Relaxed structures: Li2TaNbO6

The Li and Ta atoms of Li2TaNbO6 were arranged in different patterns on the sites that they share. All patterns used one cell of 20 atoms with 6 of these sites, and the atoms and the lattice relaxed.

Li2TaNbO6 (R3), R3 order with 70% unlike pairs, relaxed in LDA (VASP):
{"group": "R3", "cell": {"a": 5.079, "c": 13.686}, "sites": [["Li", "3a", 0, 0, 0.2821], ["Li", "3a", 0, 0, 0.7795], ["Nb", "3a", 0, 0, 0.4968], ["O", "9b", 0.0434, 0.3461, 0.0648], ["O", "9b", 0.0436, 0.6988, 0.5648], ["Ta", "3a", 0, 0, 0.9963]]}

Li2TaNbO6 (R3), R3 order with 60% unlike pairs, relaxed in LDA (VASP):
{"group": "R3", "cell": {"a": 5.154, "c": 28.088}, "sites": [["Li", "3a", 0, 0, 0.3489], ["Li", "3a", 0, 0, 0.515], ["Li", "3a", 0, 0, 0.5992], ["Li", "3a", 0, 0, 0.8687], ["Nb", "3a", 0, 0, 0.2465], ["Nb", "3a", 0, 0, 0.7528], ["O", "9b", 0.0138, 0.7056, 0.7979], ["O", "9b", 0.0279, 0.3359, 0.2195], ["O", "9b", 0.0449, 0.695, 0.9698], ["O", "9b", 0.0656, 0.3606, 0.7202], ["Ta", "3a", 0, 0, 0.1079], ["Ta", "3a", 0, 0, 0.9953]]}

Li2TaNbO6 (R3), R3 order with 50% unlike pairs, unstable to distortion according to a learned potential, relaxed in LDA (VASP):
{"group": "R3", "cell": {"a": 5.175, "c": 29.351}, "sites": [["Li", "3a", 0, 0, 0.1481], ["Li", "3a", 0, 0, 0.5309], ["Li", "3a", 0, 0, 0.8538], ["Li", "3a", 0, 0, 0.935], ["Nb", "3a", 0, 0, 0.2388], ["Nb", "3a", 0, 0, 0.7544], ["O", "9b", 0.0144, 0.3707, 0.1142], ["O", "9b", 0.0275, 0.3363, 0.2862], ["O", "9b", 0.0366, 0.6844, 0.8729], ["O", "9b", 0.0882, 0.7322, 0.3708], ["Ta", "3a", 0, 0, 0.4028], ["Ta", "3a", 0, 0, 0.6476]]}

Li2TaNbO6 (R3), R3 order with 40% unlike pairs, unstable to distortion according to a learned potential, relaxed in LDA (VASP):
{"group": "R3", "cell": {"a": 5.131, "c": 28.097}, "sites": [["Li", "3a", 0, 0, 0.3535], ["Li", "3a", 0, 0, 0.6243], ["Li", "3a", 0, 0, 0.9077], ["Li", "3a", 0, 0, 0.9926], ["Nb", "3a", 0, 0, 0.26], ["Nb", "3a", 0, 0, 0.7485], ["O", "9b", 0.012, 0.673, 0.4613], ["O", "9b", 0.0319, 0.3384, 0.211], ["O", "9b", 0.0375, 0.6939, 0.9602], ["O", "9b", 0.0461, 0.35, 0.7196], ["Ta", "3a", 0, 0, 0.1004], ["Ta", "3a", 0, 0, 0.5131]]}
